Monoclinic InSbSTe2 from first principles

This crystal was built from ScSbSeTe2 (C2/m; itself made from Sb2SeTe2 by substitution) by replacing Sc by In, then replacing Se by S.

How was it computed?
The geometry is from r2SCAN+D3(BJ) (our DFT code, 500 eV cutoff) under symmetry constraints. Values from the hybrid HSE06+D3(BJ) (our DFT code) and rVV10 (our DFT code) follow a separate relaxation.

Computing times, on virtual CPUs of a shared Intel Xeon server
Method | k-points | One run
r2SCAN+D3(BJ) (our DFT code) | 6×3×6 | 3 min on 1 CPU
rVV10 (our DFT code) | 6×3×6 | 88 s on 1 CPU
r2SCAN+D4 (our DFT code) | 6×3×6 | 95 s on 1 CPU
r2SCANh (VASP) | 3×2×3 | not given
HSE06+D3(BJ) (our DFT code) | 4×2×4 | 76 s on 2 CPUs
One run is the wall time to compute the 10-atom cell from scratch, at fixed geometry with those k-points, plus any analysis of its bands, orbitals and charges, which differs between methods. Semilocal runs correct the energies, forces and stresses of HSE06+D3(BJ) (our DFT code) for a coarse k-mesh, and a single run's time leaves them out.

Spin-orbit coupling is left out of the properties listed below, though the crystal holds Sb and Te. The formation energy's elemental references include the S8 molecule. HSE06+D3(BJ) (our DFT code): In tests on layered crystals, this functional made a layer's own lattice about 1% too small, and put the layers about 3% too close. The HSE06+D3(BJ) k-mesh is coarse, which can put its gap about 0.05 eV off.

Where are the atoms?
Monoclinic, C2/m (No. 12), with a = 19.712 Å, b = 4.093 Å, c = 7.334 Å, β = 95.5°
In 4i (0.1701, 0, 0.054)
S 4i (0.7463, 0, 0.203)
Sb 4i (0.3372, 0, 0.433)
Te 4i (0.4189, 0, 0.135), 4i (0.0835, 0, 0.367)

In has 3 S at 2.62 to 2.70 and 3 Te at 2.95 to 2.99 Å; Sb has 3 Te at 2.83 to 2.89 Å.

What is known of its stability?
At 0 K, r2SCAN+D3(BJ) finds no imaginary vibration at the zone centre.

What does the calculation predict?
Property | r2SCAN+D3(BJ) | HSE06+D3(BJ) | rVV10
Band gap (eV) | 0.50 | 0.61 | 0.21
Formation energy (eV/atom) | −0.391 | −0.375 | −0.300
Volume per atom (Å³) | 29.45 | 27.24 | 30.41
Harmonic-mean electron mass (m_e) | 0.259 | 0.260 | n/a

The hybrid r2SCANh in the program VASP disagrees on the band gap, giving 0.88 eV.